Crystal record: Mg4ZnHg3Se2Te6 (Cm)

Mg4ZnHg3Se2Te6 was modelled from Cd2Hg2SeTe3 (Pmm2; itself made from HgTe by substitution) by replacing Cd by Mg, then replacing 25% of the Hg by Zn in an ordered pattern.

How was it computed?
Structure relaxed by PBE in the program VASP. Relaxed separately: the machine-learned potential MACE-MPA-0.

Computing times, on virtual CPUs of a shared server
Method | k-points | One run
PBE (VASP) | 3×3×3 | 5.3 min on 2 CPUs
MACE-MPA-0 | n/a | under 1 s on 1 CPU
One run is the wall time to compute the 16-atom cell from scratch, at fixed geometry with those k-points, plus any analysis of its bands, orbitals and charges, which differs between methods.

Spin-orbit coupling is left out of the properties listed below, though the crystal holds Hg and Te.

What does the calculation predict?
Band gap (eV): PBE gives 0.62
Formation energy (eV/atom): PBE gives −0.592, MACE-MPA-0 gives −0.612
Volume per atom (Å³): PBE gives 32.81, MACE-MPA-0 gives 33.17
Bulk modulus (GPa): MACE-MPA-0 gives 36

In PBE the gap is direct in this ordered cell; the valence edge is mainly Te p; the conduction edge is mainly Hg s and Te s.

What is known of its stability?
At 0 K, MACE-MPA-0 finds no imaginary vibration in a supercell of 64 atoms.

Where are the atoms?
The crystal is monoclinic (Cm). Its primitive cell in extended XYZ format, in Å:
16
Lattice="-4.5471 0.0063 -6.3451 4.5471 0.0063 -6.3451 0 -9.0977 0.0091" pbc="T T T"
Se 2.274 -0.1 -7.936
Se -2.274 -0.021 -7.832
Mg -0.014 -0.06 -0.212
Mg 0.014 -0.053 -6.557
Mg -0.023 -4.502 -12.608
Mg 0.023 -4.508 -6.263
Te 0.123 -2.179 -11.054
Te -0.123 -2.185 -4.709
Te 2.274 -4.404 -7.94
Te -2.274 -4.542 -7.844
Te -0.032 -6.904 -11.184
Te 0.032 -6.91 -4.838
Zn 2.274 -2.122 -9.429
Hg -2.274 -2.202 -9.511
Hg 2.274 -6.855 -9.507
Hg -2.274 -6.914 -9.423